Relaxed structures: CsRb2I3Br6

In CsRb2I3Br6, every Cs atom was replaced by Li or K. Each began in the structure of CsRb2I3Br6, and the atoms and the lattice relaxed within its symmetry.

CsRb2I3Br6 (C2/m), relaxed in HSE06 (VASP):
{"group": "C2/m", "cell": {"a": 17.799, "b": 6.608, "c": 8.728, "beta": 107.48}, "sites": [["Br", "4i", 0.0296, 0.5, 0.2439], ["Br", "4i", 0.14, 0, 0.4406], ["Br", "4i", 0.1986, 0, 0.9072], ["Cs", "2a", 0, 0, 0], ["I", "2c", 0, 0, 0.5], ["I", "4i", 0.1655, 0.5, 0.1673], ["Rb", "4i", 0.1671, 0.5, 0.6673]]}

CsRb2I3Br6 (C2/m), relaxed in PBEsol+D3(BJ) (SIESTA):
{"group": "C2/m", "cell": {"a": 17.188, "b": 6.098, "c": 8.201, "beta": 109.08}, "sites": [["Br", "4i", 0.0241, 0, 0.7473], ["Br", "4i", 0.1458, 0.5, 0.9378], ["Br", "4i", 0.192, 0.5, 0.4075], ["Cs", "2d", 0, 0.5, 0.5], ["I", "2b", 0, 0.5, 0], ["I", "4i", 0.1654, 0, 0.6672], ["Rb", "4i", 0.1679, 0, 0.1693]]}

Rb2LiI3Br6 (C2/m), unstable to distortion according to a learned potential, relaxed in PBEsol (VASP):
{"group": "C2/m", "cell": {"a": 18.03, "b": 7.054, "c": 7.496, "beta": 108.13}, "sites": [["Br", "4i", 0.0283, 0, 0.7607], ["Br", "4i", 0.1039, 0.5, 0.8053], ["Br", "4i", 0.1947, 0.5, 0.3768], ["I", "2b", 0, 0.5, 0], ["I", "4i", 0.1656, 0, 0.6902], ["Li", "2d", 0, 0.5, 0.5], ["Rb", "4i", 0.1624, 0, 0.1945]]}

Rb2LiI3Br6 (C2/m), unstable to distortion according to a learned potential, relaxed in r2SCAN (VASP):
{"group": "C2/m", "cell": {"a": 17.936, "b": 7.267, "c": 7.661, "beta": 107.32}, "sites": [["Br", "4i", 0.0297, 0.5, 0.2661], ["Br", "4i", 0.1021, 0, 0.2977], ["Br", "4i", 0.193, 0, 0.8864], ["I", "2c", 0, 0, 0.5], ["I", "4i", 0.1676, 0.5, 0.1911], ["Li", "2a", 0, 0, 0], ["Rb", "4i", 0.1641, 0.5, 0.6954]]}

Rb2LiI3Br6 (C2/m), unstable to distortion according to a learned potential, relaxed in PBEsol+D3(BJ) (SIESTA) (doubtful: it relaxed to a cell whose proportions differ from the given one's by over 8%):
{"group": "C2/m", "cell": {"a": 17.227, "b": 6.463, "c": 7.451, "beta": 108.98}, "sites": [["Br", "4i", 0.0234, 0, 0.7429], ["Br", "4i", 0.1181, 0.5, 0.8304], ["Br", "4i", 0.1855, 0.5, 0.3968], ["I", "2b", 0, 0.5, 0], ["I", "4i", 0.1691, 0, 0.6749], ["Li", "2d", 0, 0.5, 0.5], ["Rb", "4i", 0.1661, 0, 0.1724]]}

Rb2KI3Br6 (C2/m), unstable to distortion according to a learned potential, relaxed in PBEsol (VASP):
{"group": "C2/m", "cell": {"a": 17.665, "b": 6.233, "c": 8.36, "beta": 109.4}, "sites": [["Br", "4i", 0.0275, 0.5, 0.2322], ["Br", "4i", 0.1364, 0, 0.4222], ["Br", "4i", 0.1938, 0, 0.9005], ["I", "2c", 0, 0, 0.5], ["I", "4i", 0.1671, 0.5, 0.1666], ["K", "2a", 0, 0, 0], ["Rb", "4i", 0.1661, 0.5, 0.6647]]}

Rb2KI3Br6 (C2/m), unstable to distortion according to a learned potential, relaxed in r2SCAN (VASP):
{"group": "C2/m", "cell": {"a": 17.63, "b": 6.391, "c": 8.472, "beta": 108.36}, "sites": [["Br", "4i", 0.0266, 0, 0.7333], ["Br", "4i", 0.1377, 0.5, 0.9211], ["Br", "4i", 0.1921, 0.5, 0.4019], ["I", "2b", 0, 0.5, 0], ["I", "4i", 0.1674, 0, 0.6667], ["K", "2d", 0, 0.5, 0.5], ["Rb", "4i", 0.1663, 0, 0.1656]]}

Rb2KI3Br6 (C2/m), unstable to distortion according to a learned potential, relaxed in PBEsol+D3(BJ) (SIESTA):
{"group": "C2/m", "cell": {"a": 17.217, "b": 6.009, "c": 8.11, "beta": 109.69}, "sites": [["Br", "4i", 0.0231, 0, 0.7332], ["Br", "4i", 0.1409, 0.5, 0.9201], ["Br", "4i", 0.1889, 0.5, 0.4032], ["I", "2b", 0, 0.5, 0], ["I", "4i", 0.1675, 0, 0.6666], ["K", "2d", 0, 0.5, 0.5], ["Rb", "4i", 0.1658, 0, 0.1645]]}
